Relaxed structures: SrCd2

Films of SrCd2 with (110) faces were cut to different thicknesses. Each has the bulk's composition, and bare surfaces. The in-plane lattice was held at the bulk's, and all atoms relaxed.

SrCd2 (Imma), relaxed in r2SCAN (our DFT code):
{"group": "Imma", "cell": {"a": 5.09, "b": 8.094, "c": 8.448}, "sites": [["Cd", "8h", 0, 0.0579, 0.3355], ["Sr", "4e", 0, 0.25, 0.9527]]}

SrCd2 (Imma), relaxed in PBEsol (our DFT code):
{"group": "Imma", "cell": {"a": 5.032, "b": 7.95, "c": 8.354}, "sites": [["Cd", "8h", 0, 0.0586, 0.3357], ["Sr", "4e", 0, 0.25, 0.9513]]}

SrCd2 (Imma), relaxed in SOGGA (VASP):
{"group": "Imma", "cell": {"a": 5.02, "b": 7.926, "c": 8.317}, "sites": [["Cd", "8h", 0, 0.0596, 0.3359], ["Sr", "4e", 0, 0.25, 0.9501]]}

SrCd2 (Imma), relaxed in r2SCAN+D3(BJ)-ATM (our DFT code):
{"group": "Imma", "cell": {"a": 5.063, "b": 8.028, "c": 8.395}, "sites": [["Cd", "8h", 0, 0.0581, 0.3356], ["Sr", "4e", 0, 0.25, 0.9516]]}

SrCd2 (Imma), relaxed in HSE06 (our DFT code):
{"group": "Imma", "cell": {"a": 5.143, "b": 8.155, "c": 8.548}, "sites": [["Cd", "8h", 0, 0.0571, 0.3352], ["Sr", "4e", 0, 0.25, 0.953]]}

SrCd2 (Imma), relaxed in WC (SIESTA):
{"group": "Imma", "cell": {"a": 5.022, "b": 7.91, "c": 8.373}, "sites": [["Cd", "8h", 0, 0.0581, 0.3357], ["Sr", "4e", 0, 0.25, 0.9517]]}

The (110) surface of SrCd2 (Imma), 4.3 Å film, relaxed in r2SCAN (our DFT code):
6
Lattice="6.3794 -0.0168 0 -0.7728 6.3325 0 0 0 16.7509" pbc="T T F"
Cd -0.013 1.402 6.794
Sr 3.406 3.296 7.106
Cd 1.452 6.231 8.043
Cd 0.062 3.718 8.708
Sr 5.26 0.303 9.645
Cd 2.3 2.214 9.957

The (110) surface of SrCd2 (Imma), 4.3 Å film, relaxed in PBEsol (our DFT code):
6
Lattice="6.2904 -0.0001 0 -0.7456 6.2461 0 0 0 16.7509" pbc="T T F"
Cd -0.043 1.343 6.797
Sr 3.341 3.264 7.116
Cd 1.465 6.162 8.062
Cd 0.054 3.658 8.689
Sr 5.213 0.31 9.635
Cd 2.307 2.231 9.954

The (110) surface of SrCd2 (Imma), 4.3 Å film, relaxed in SOGGA (VASP):
6
Lattice="6.2683 -0.003 0 -0.7459 6.2238 0 0 0 16.7509" pbc="T T F"
Cd -0.068 1.302 6.8
Sr 3.323 3.265 7.098
Cd 1.452 6.151 8.081
Cd 0.057 3.633 8.67
Sr 5.2 0.292 9.653
Cd 2.323 2.258 9.951

The (110) surface of SrCd2 (Imma), 4.3 Å film, relaxed in r2SCAN+D3(BJ)-ATM (our DFT code):
6
Lattice="6.3355 -0.0115 0 -0.7623 6.2895 0 0 0 16.7509" pbc="T T F"
Cd -0.045 1.35 6.79
Sr 3.372 3.291 7.087
Cd 1.451 6.2 8.062
Cd 0.06 3.683 8.689
Sr 5.237 0.291 9.664
Cd 2.319 2.245 9.961

The (110) surface of SrCd2 (Imma), 4.3 Å film, relaxed in HSE06 (our DFT code):
6
Lattice="6.4427 -0.0066 0 -0.7701 6.3965 0 0 0 16.7509" pbc="T T F"
Cd -0.069 1.356 6.701
Sr 3.42 3.321 7.112
Cd 1.482 6.325 8.041
Cd 0.063 3.729 8.71
Sr 5.338 0.33 9.639
Cd 2.384 2.301 10.05

The (110) surface of SrCd2 (Imma), 4.3 Å film, relaxed in WC (SIESTA):
6
Lattice="6.2823 0.0194 0 -0.7253 6.2403 0 0 0 16.7509" pbc="T T F"
Cd -0.114 1.224 6.765
Sr 3.356 3.283 7.121
Cd 1.485 6.191 8.085
Cd 0.062 3.628 8.666
Sr 5.198 0.316 9.63
Cd 2.386 2.356 9.986

The (110) surface of SrCd2 (Imma), 6.4 Å film, relaxed in r2SCAN (our DFT code):
9
Lattice="6.3794 -0.0168 0 -0.7728 6.3325 0 0 0 18.8771" pbc="T T F"
Cd 0.201 1.621 6.75
Sr 3.336 3.271 7.284
Cd 1.458 6.22 7.962
Cd 0.125 3.76 8.72
Sr 5.266 0.279 9.439
Cd 2.178 1.937 10.157
Cd 4.463 3.552 10.915
Sr 1.313 5.067 11.593
Cd 0.045 1.759 12.128

The (110) surface of SrCd2 (Imma), 6.4 Å film, relaxed in PBEsol (our DFT code):
9
Lattice="6.2904 -0.0001 0 -0.7456 6.2461 0 0 0 18.8771" pbc="T T F"
Cd 0.192 1.579 6.753
Sr 3.298 3.238 7.315
Cd 1.47 6.144 7.975
Cd 0.138 3.702 8.721
Sr 5.206 0.304 9.439
Cd 2.145 1.921 10.157
Cd 4.411 3.532 10.902
Sr 1.31 5.003 11.562
Cd 0.03 1.723 12.124

The (110) surface of SrCd2 (Imma), 6.4 Å film, relaxed in SOGGA (VASP):
9
Lattice="6.2683 -0.003 0 -0.7459 6.2238 0 0 0 18.8771" pbc="T T F"
Cd 0.183 1.562 6.745
Sr 3.291 3.235 7.309
Cd 1.456 6.125 7.983
Cd 0.141 3.683 8.724
Sr 5.193 0.307 9.439
Cd 2.13 1.917 10.153
Cd 4.399 3.512 10.894
Sr 1.312 4.991 11.568
Cd 0.019 1.707 12.132

The (110) surface of SrCd2 (Imma), 6.4 Å film, relaxed in r2SCAN+D3(BJ)-ATM (our DFT code):
9
Lattice="6.3355 -0.0115 0 -0.7623 6.2895 0 0 0 18.8771" pbc="T T F"
Cd 0.187 1.597 6.742
Sr 3.321 3.261 7.262
Cd 1.458 6.183 7.957
Cd 0.133 3.734 8.727
Sr 5.229 0.281 9.439
Cd 2.164 1.931 10.151
Cd 4.439 3.537 10.92
Sr 1.316 5.04 11.615
Cd 0.036 1.731 12.135

The (110) surface of SrCd2 (Imma), 6.4 Å film, relaxed in HSE06 (our DFT code):
9
Lattice="6.4427 -0.0066 0 -0.7701 6.3965 0 0 0 18.8771" pbc="T T F"
Cd 0.178 1.63 6.669
Sr 3.365 3.315 7.299
Cd 1.5 6.293 7.939
Cd 0.13 3.794 8.701
Sr 5.339 0.315 9.439
Cd 2.199 1.957 10.176
Cd 4.518 3.613 10.938
Sr 1.34 5.112 11.578
Cd 0.044 1.748 12.208

The (110) surface of SrCd2 (Imma), 6.4 Å film, relaxed in WC (SIESTA):
9
Lattice="6.2823 0.0194 0 -0.7253 6.2403 0 0 0 18.8771" pbc="T T F"
Cd 0.143 1.537 6.736
Sr 3.296 3.267 7.389
Cd 1.524 6.17 7.971
Cd 0.151 3.698 8.697
Sr 5.22 0.342 9.439
Cd 2.146 1.928 10.18
Cd 4.437 3.584 10.906
Sr 1.344 4.999 11.488
Cd 0.001 1.663 12.141

The (110) surface of SrCd2 (Imma), 8.5 Å film, relaxed in r2SCAN (our DFT code):
12
Lattice="6.3794 -0.0168 0 -0.7728 6.3325 0 0 0 21.0034" pbc="T T F"
Cd 0.173 1.564 6.719
Sr 3.3 3.295 7.311
Cd 1.457 6.263 8.019
Cd 0.089 3.781 8.597
Sr 5.278 0.388 9.541
Cd 2.079 1.944 10.206
Cd 4.541 3.473 10.797
Sr 1.342 5.029 11.463
Cd 0.151 1.652 12.407
Cd 4.39 5.486 12.985
Sr 3.32 2.121 13.692
Cd 0.068 3.869 14.284

The (110) surface of SrCd2 (Imma), 8.5 Å film, relaxed in PBEsol (our DFT code):
12
Lattice="6.2904 -0.0001 0 -0.7456 6.2461 0 0 0 21.0034" pbc="T T F"
Cd 0.161 1.499 6.748
Sr 3.269 3.248 7.354
Cd 1.474 6.171 8.047
Cd 0.105 3.71 8.612
Sr 5.215 0.384 9.555
Cd 2.055 1.924 10.211
Cd 4.487 3.437 10.793
Sr 1.326 4.978 11.448
Cd 0.146 1.651 12.391
Cd 4.322 5.437 12.957
Sr 3.273 2.113 13.649
Cd 0.09 3.862 14.256

The (110) surface of SrCd2 (Imma), 8.5 Å film, relaxed in SOGGA (VASP):
12
Lattice="6.2683 -0.003 0 -0.7459 6.2238 0 0 0 21.0034" pbc="T T F"
Cd 0.139 1.469 6.745
Sr 3.258 3.24 7.343
Cd 1.457 6.147 8.049
Cd 0.105 3.682 8.612
Sr 5.195 0.372 9.559
Cd 2.042 1.925 10.205
Cd 4.474 3.414 10.799
Sr 1.321 4.967 11.444
Cd 0.143 1.66 12.391
Cd 4.314 5.415 12.954
Sr 3.258 2.099 13.661
Cd 0.109 3.873 14.259

The (110) surface of SrCd2 (Imma), 8.5 Å film, relaxed in r2SCAN+D3(BJ)-ATM (our DFT code):
12
Lattice="6.3355 -0.0115 0 -0.7623 6.2895 0 0 0 21.0034" pbc="T T F"
Cd 0.154 1.527 6.719
Sr 3.282 3.279 7.297
Cd 1.459 6.219 8.024
Cd 0.092 3.746 8.602
Sr 5.241 0.379 9.543
Cd 2.066 1.938 10.2
Cd 4.513 3.447 10.803
Sr 1.338 5.007 11.461
Cd 0.151 1.651 12.402
Cd 4.358 5.456 12.98
Sr 3.296 2.106 13.706
Cd 0.089 3.87 14.284

The (110) surface of SrCd2 (Imma), 8.5 Å film, relaxed in HSE06 (our DFT code):
12
Lattice="6.4427 -0.0066 0 -0.7701 6.3965 0 0 0 21.0034" pbc="T T F"
Cd 0.141 1.569 6.641
Sr 3.335 3.34 7.307
Cd 1.493 6.337 7.991
Cd 0.098 3.819 8.569
Sr 5.337 0.408 9.538
Cd 2.101 1.961 10.208
Cd 4.593 3.522 10.795
Sr 1.357 5.075 11.465
Cd 0.154 1.67 12.435
Cd 4.431 5.542 13.012
Sr 3.36 2.143 13.696
Cd 0.111 3.921 14.363

The (110) surface of SrCd2 (Imma), 8.5 Å film, relaxed in WC (SIESTA):
12
Lattice="6.2823 0.0194 0 -0.7253 6.2403 0 0 0 21.0034" pbc="T T F"
Cd 0.08 1.395 6.775
Sr 3.275 3.258 7.416
Cd 1.536 6.178 8.033
Cd 0.114 3.705 8.577
Sr 5.204 0.408 9.609
Cd 2.039 1.916 10.21
Cd 4.51 3.463 10.794
Sr 1.346 4.97 11.394
Cd 0.153 1.654 12.426
Cd 4.289 5.441 12.97
Sr 3.274 2.121 13.587
Cd 0.188 3.964 14.228
